CsGe3P3 (Pmc21)

CsGe3P3 was modelled from NaGe3P3 (Pmc21) by replacing Na by Cs.

Method
Structure relaxed by LDA in the program VASP. Also run on that structure: the hybrid HSE06@PBE (GPAW) and r2SCAN+D3(BJ) (GPAW). Relaxed separately: the machine-learned potential SevenNet-l3i5.

Computing times, on virtual CPUs of a shared server
Method | k-points | One run
LDA (VASP) | 7×3×3 | not given
r2SCAN+D3(BJ) (GPAW) | 7×3×3 | 8.8 min on 8 CPUs
HSE06@PBE (GPAW) | 4×2×2 | 2.9 min on 4 CPUs
SevenNet-l3i5 | n/a | under 1 s on 1 CPU
One run is the wall time to compute the 14-atom cell from scratch, at fixed geometry with those k-points, plus any analysis of its bands, orbitals and charges, which differs between methods.

The formation energy's elemental references include orthorhombic P.

Properties
Property | Method and value
Band gap (eV) | LDA gives 0.64, HSE06@PBE gives 1.30, r2SCAN+D3(BJ) gives 0.92
Formation energy (eV/atom) | LDA gives −0.208, SevenNet-l3i5 gives −0.225
Volume per atom (Å³) | LDA gives 26.00, SevenNet-l3i5 gives 26.82
Bulk modulus (GPa) | SevenNet-l3i5 gives 19
Harmonic-mean electron mass (m_e) | LDA gives 0.446
Harmonic-mean hole mass (m_e) | LDA gives 1.02

In LDA the gap is indirect; the valence edge is mainly Ge p and P p. Local-orbital PBE in the program CP2K disagrees on the volume per atom, giving 29.43 Å³.

Stability
At 0 K, SevenNet-l3i5 finds no imaginary vibration in a supercell of 56 atoms.

Structure
The crystal is orthorhombic (Pmc21). Its primitive cell in POSCAR format:
CsGe3P3
1.0
3.6359 0 0
0 -9.5938 0
0 0 -10.4349
Cs P Ge
2 6 6
Direct
0 0.4069 0.4941
0 0.5931 0.9941
0 0.2046 0.2143
0 0.7954 0.7143
0.5 0.0786 0.5002
0.5 0.9214 0.0002
0.5 0.6998 0.414
0.5 0.3002 0.914
0 0.7762 0.2833
0 0.2238 0.7833
0 0.0213 0.3636
0 0.9787 0.8636
0.5 0.1473 0.0841
0.5 0.8527 0.5841